Relaxed structures: Bi2Se3

Films of Bi2Se3 with (001) faces were cut to different thicknesses. Each has the bulk's composition, and bare surfaces. The in-plane lattice was held at the bulk's, and all atoms relaxed.

The (001) surface of Bi2Se3 (Pnma), 5.7 Å film, relaxed in PBE (GPAW):
10
Lattice="12.5649 0 0 0 4.1568 0 0 0 17.5952" pbc="T T F"
Se 3.526 3.118 6.739
Se 6.833 1.039 7.189
Bi 0.848 3.118 7.275
Se 11.265 1.039 7.691
Bi 4.563 1.039 8.651
Bi 8.002 3.118 8.944
Se 1.3 3.118 9.904
Bi 11.717 1.039 10.321
Se 5.732 3.118 10.406
Se 9.039 1.039 10.857

The (001) surface of Bi2Se3 (Pnma), 11.4 Å film, relaxed in PBE (GPAW):
20
Lattice="12.5649 0 0 0 4.1568 0 0 0 23.3101" pbc="T T F"
Se 3.377 3.118 6.267
Se 6.78 1.039 6.975
Bi 0.319 3.118 7.329
Bi 4.248 1.039 7.947
Se 11.177 1.039 8.03
Bi 7.916 3.118 8.757
Se 1.708 3.118 9.668
Se 5.568 3.118 10.163
Se 8.874 1.039 10.69
Bi 0.291 1.039 11.188
Bi 6.574 1.039 12.122
Se 2.592 1.039 12.62
Se 11.851 3.118 13.147
Se 7.99 3.118 13.642
Bi 1.633 3.118 14.553
Se 4.895 1.039 15.28
Bi 10.53 1.039 15.363
Bi 6.602 3.118 15.982
Se 0.498 1.039 16.335
Se 9.66 3.118 17.043

The (001) surface of Bi2Se3 (Pnma), 17.1 Å film, relaxed in PBE (GPAW):
30
Lattice="12.5649 0 0 0 4.1568 0 0 0 29.0251" pbc="T T F"
Se 3.631 3.118 6.546
Bi 0.521 3.118 7.093
Se 6.977 1.039 7.246
Se 11.337 1.039 7.743
Bi 4.491 1.039 8.279
Bi 8.091 3.118 9.057
Se 1.579 3.118 9.586
Se 5.759 3.118 10.473
Bi 12.527 1.039 10.84
Se 9.177 1.039 10.912
Se 2.481 1.039 12.169
Bi 6.895 1.039 12.55
Se 11.92 3.118 12.994
Bi 1.955 3.118 14.048
Se 7.964 3.118 14.206
Se 4.601 1.039 14.819
Bi 10.61 1.039 14.977
Se 0.645 1.039 16.032
Bi 5.67 3.118 16.475
Se 10.084 3.118 16.856
Se 3.388 3.118 18.113
Bi 0.038 3.118 18.185
Se 6.805 1.039 18.552
Se 10.986 1.039 19.439
Bi 4.474 1.039 19.968
Bi 8.074 3.118 20.746
Se 1.228 3.118 21.282
Se 5.588 3.118 21.779
Bi 12.044 1.039 21.932
Se 8.934 1.039 22.479

The (001) surface of Bi2Se3 (Pnma), 22.9 Å film, relaxed in PBE (GPAW):
40
Lattice="12.5649 0 0 0 4.1568 0 0 0 34.74" pbc="T T F"
Se 3.512 3.118 6.436
Se 6.886 1.039 7.05
Bi 0.431 3.118 7.158
Se 11.25 1.039 7.783
Bi 4.413 1.039 8.129
Bi 8.052 3.118 8.821
Se 1.546 3.118 9.639
Se 5.737 3.118 10.276
Se 9.126 1.039 10.687
Bi 12.533 1.039 10.955
Bi 6.873 1.039 12.286
Se 2.379 1.039 12.367
Se 11.746 3.118 13.068
Se 8.017 3.118 13.915
Bi 1.665 3.118 14.245
Se 4.722 1.039 14.77
Bi 10.477 1.039 15.207
Se 0.496 1.039 16.195
Bi 6.001 3.118 16.158
Se 9.788 3.118 17.016
Se 3.506 3.118 17.724
Se 6.778 1.039 18.545
Bi 12.283 3.118 18.582
Bi 4.194 1.039 19.533
Se 11.005 1.039 19.97
Bi 7.947 3.118 20.495
Se 1.735 3.118 20.825
Se 5.463 3.118 21.672
Se 8.661 1.039 22.373
Bi 0.591 1.039 22.454
Bi 6.25 1.039 23.785
Se 2.844 1.039 24.053
Se 12.019 3.118 24.465
Se 7.828 3.118 25.101
Bi 1.77 3.118 25.919
Bi 10.696 1.039 26.612
Se 4.967 1.039 26.957
Bi 6.713 3.118 27.582
Se 0.603 1.039 27.69
Se 9.795 3.118 28.304
